Relaxed structures: BiRuO3

In BiRuO3, a fraction x of the Ru atoms was replaced by Al. Every composition used one cell of 10 atoms with 2 of these sites, and the atoms and the lattice relaxed.

BiRuO3 (R3c), relaxed in PBEsol (VASP):
{"group": "R3c", "cell": {"a": 5.735, "c": 12.414}, "sites": [["Bi", "6a", 0, 0, 0.025], ["O", "18b", 0.0329, 0.4245, 0.0419], ["Ru", "6a", 0, 0, 0.2723]]}
